Crystal record: Fe2Mn3O8 (Cmce)

The starting structure is that of Mn3V2O8 (Cmce), with V replaced by Fe.

Method
VASP relaxed the atoms and the lattice in PBE+U, with PBE PAW potentials (O, Mn_pv, Fe_pv), a 520 eV cutoff, Gaussian smearing of 0.05 eV, U = 3.9 eV on Mn d, U = 5.3 eV on Fe d and 4×4×3 k-points along the computed cell's own vectors. r2SCAN was run once at that geometry, with no U, from the same starting spins. The spins are collinear and spin–orbit coupling is left out, so no moment has an orbital part. An atom's moment is the part within a sphere round it, so the atoms' moments needn't add up to the cell's. In a test, such moments on V to Ni lay typically 0.2 to 0.4 μB from measured ordered moments. In a test, a search of spin orders like the one below ended with antiparallel spins for three in four known antiferromagnets, and with parallel ones for seven in eight ferromagnets.

Computing times, on virtual CPUs of a shared server
Method | k-points | Work | Runs | Total CPU time
PBE+U (VASP) | 4×4×3 | 1 cell of 26 atoms, relaxed | 10 | 5.7 h
r2SCAN (VASP) | 4×4×3 | 1 cell of 26 atoms, fixed geometry | 1 | 83 min
A total includes any relaxation, mostly from another method's geometry, and further runs for band edges, spin states, other properties or references, whose cells and meshes can differ.

A machine-learned potential finds that the relaxed structure, once disturbed, distorts and gains about 11 meV per atom or more. The PBE+U formation energy is against the pure elements, each relaxed by the same method but with no U on Mn or Fe. It includes the fitted corrections of Wang et al. (2021) that the Materials Project uses: −0.687 eV for each O, −1.668 eV for each Mn and −2.256 eV for each Fe. In a test on known compounds, such values lay typically 0.05 eV per atom from measured enthalpies, and over 0.18 in one case of ten. It doesn't show whether the crystal is stable against other compounds.

Structure
The crystal is orthorhombic, Cmce (No. 64), with a = 6.017 Å, b = 11.779 Å, c = 8.208 Å. These and the sites are of the conventional cell, and the computed one has 26 atoms.

Element | Site | Position | Spin moment in PBE+U (μB) | Spin moment in r2SCAN (μB)
O | 16g | 0.2366, 0.1125, 0.0177 | −0.16 | −0.14
O | 8f | 0, 0.4997, 0.2652 | −0.10 | −0.10
O | 8f | 0, 0.2416, 0.2480 | −0.14 | −0.14
Mn | 8e | 1/4, 0.1300, 1/4 | 3.72 | 3.49
Mn | 4a | 0, 0, 0 | 3.08 | 2.92
Fe | 8f | 0, 0.3694, 0.1171 | −4.17 | −3.90

Results
Net spin moment of the 26-atom cell: PBE+U gives 2.00 μB, r2SCAN gives 2.00 μB
Formation energy: PBE+U gives −1.776 eV/atom
Volume: PBE+U gives 11.19 Å³ per atom

In PBE+U the state given has antiparallel spins that don't cancel, and a gap at the computed k-points. Its spins started with sizes of 5 μB on Mn and 5 μB on Fe. The crystal was first relaxed from a start with parallel spins, and two other patterns of signs were then tried at that geometry. The lower lay 92 meV per atom of Fe or Mn below the first state, so it was relaxed in its turn and is the one given. The first had parallel spins, with a net moment of 42.00 μB for this cell. An order that wasn't tried may lie lower. The relaxation kept the symmetry of the atoms and their starting spins. Any distortions of under 0.02 Å were then averaged out.